Relaxed structures: YTaN2O

The crystal structure of YTaN2O was changed from P21/c to Ima2 or P3221. The composition was held, and the atoms and the lattice relaxed within each structure's symmetry.

YTaN2O (P21/c), relaxed in r2SCAN (VASP):
{"group": "P2_1/c", "cell": {"a": 5.654, "b": 5.624, "c": 7.851, "beta": 90.08}, "sites": [["N", "4e", 0.2111, 0.184, 0.0004], ["N", "4e", 0.4286, 0.5759, 0.7751], ["O", "4e", 0.0676, 0.5596, 0.218], ["Ta", "4e", 0.2759, 0.2417, 0.2493], ["Y", "4e", 0.211, 0.7323, 0.4954]]}

YTaN2O (P3221), unstable to distortion according to a learned potential, relaxed in r2SCAN (VASP):
{"group": "P3_221", "cell": {"a": 5.637, "c": 6.817}, "sites": [["N", "6c", 0.0984, 0.6052, 0.0505], ["O", "3a", 0, 0.9063, "1/3"], ["Ta", "3b", 0, 0.3427, "5/6"], ["Y", "3a", 0, 0.3105, "1/3"]]}
